Relaxed structures: MnRhNiAl

Films of MnRhNiAl with (110) faces were cut to different thicknesses. Each has the bulk's composition, and bare surfaces. The in-plane lattice was held at the bulk's, and all atoms relaxed.

The (110) surface of MnRhNiAl (F-43m), 4.1 Å film, spin-polarized, relaxed in PBEsol (VASP):
8
Lattice="5.8624 0 0 0 4.1453 0 0 0 15.0727" pbc="T T F"
Mn 2.965 2.073 6.399
Al 5.832 2.073 6.473
Rh 1.404 0 6.59
Ni 4.454 0 6.676
Ni 1.523 2.073 8.396
Rh 4.336 2.073 8.483
Al 2.901 0 8.6
Mn 0.034 0 8.674

The (110) surface of MnRhNiAl (F-43m), 6.2 Å film, spin-polarized, relaxed in PBEsol (VASP):
12
Lattice="5.8624 0 0 0 4.1453 0 0 0 17.1454" pbc="T T F"
Mn 2.954 2.073 6.423
Al 5.851 2.073 6.477
Rh 1.429 0 6.565
Ni 4.435 0 6.66
Mn 0.028 0 8.573
Al 2.895 0 8.573
Ni 1.472 2.073 8.573
Rh 4.374 2.073 8.573
Ni 4.435 0 10.485
Rh 1.429 0 10.581
Mn 2.954 2.073 10.722
Al 5.851 2.073 10.668

The (110) surface of MnRhNiAl (F-43m), 8.3 Å film, spin-polarized, relaxed in PBEsol (VASP):
16
Lattice="5.8624 0 0 0 4.1453 0 0 0 19.218" pbc="T T F"
Mn 2.955 2.073 6.405
Al 5.854 2.073 6.445
Rh 1.426 0 6.585
Ni 4.433 0 6.668
Mn 0.015 0 8.581
Al 2.91 0 8.585
Ni 1.469 2.073 8.574
Rh 4.388 2.073 8.559
Ni 4.4 0 10.644
Mn 2.946 2.073 10.637
Al 5.841 2.073 10.633
Rh 1.457 0 10.659
Ni 1.502 2.073 12.55
Rh 4.357 2.073 12.633
Mn 0.024 0 12.813
Al 2.923 0 12.773
